Relaxed structures: In2PAs

Biaxial strain was applied to In2PAs in the (11-20) plane. Positive strain is tensile. Indices refer to the conventional cell of the ordered crystal (R3m). On the cubic axes of the simpler crystal in which P and As aren't told apart, (11-20) is of the type {110}. The atoms and the rest of the lattice relaxed, so that the only stress is the imposed one.

In2PAs (R3m), -2.4% biaxial strain in the (11-20) plane, relaxed in PBE (VASP):
{"group": "Cm", "cell": {"a": 7.258, "b": 4.37, "c": 7.263, "beta": 109.46}, "sites": [["As", "2a", 0.4972, 0, 0.5004], ["In", "2a", 0.3745, 0, 0.1158], ["In", "2a", 0.3792, 0.5, 0.6308], ["P", "2a", 0.499, 0.5, 0.0029]]}

In2PAs (R3m), -1.2% biaxial strain in the (11-20) plane, relaxed in PBE (VASP):
{"group": "Cm", "cell": {"a": 7.348, "b": 4.331, "c": 7.352, "beta": 109.46}, "sites": [["As", "2a", 0.4985, 0, 0.4996], ["In", "2a", 0.3734, 0, 0.1168], ["In", "2a", 0.3784, 0.5, 0.6317], ["P", "2a", 0.4996, 0.5, 0.0018]]}

In2PAs (R3m), +1.2% biaxial strain in the (11-20) plane, relaxed in PBE (VASP):
{"group": "Cm", "cell": {"a": 7.526, "b": 4.261, "c": 7.531, "beta": 109.46}, "sites": [["As", "2a", 0.0005, 0.5, 0.4984], ["In", "2a", 0.372, 0, 0.1185], ["In", "2a", 0.3766, 0.5, 0.6332], ["P", "2a", 0.0009, 0, 0.9999]]}

In2PAs (R3m), +2.4% biaxial strain in the (11-20) plane, relaxed in PBE (VASP):
{"group": "Cm", "cell": {"a": 7.615, "b": 4.233, "c": 7.62, "beta": 109.46}, "sites": [["As", "2a", 0.4987, 0, 0.5021], ["In", "2a", 0.124, 0, 0.3662], ["In", "2a", 0.1285, 0.5, 0.8809], ["P", "2a", 0.4987, 0.5, 0.0008]]}

In2PAs (R3m), +2.4% biaxial strain in the (11-20) plane, other dimensions held, relaxed in PBE (VASP):
{"group": "Cm", "cell": {"a": 7.615, "b": 4.294, "c": 7.62, "beta": 109.46}, "sites": [["As", "2a", 0.0007, 0.5, 0.4986], ["In", "2a", 0.372, 0, 0.1186], ["In", "2a", 0.3765, 0.5, 0.6332], ["P", "2a", 0.0008, 0, 0.9996]]}
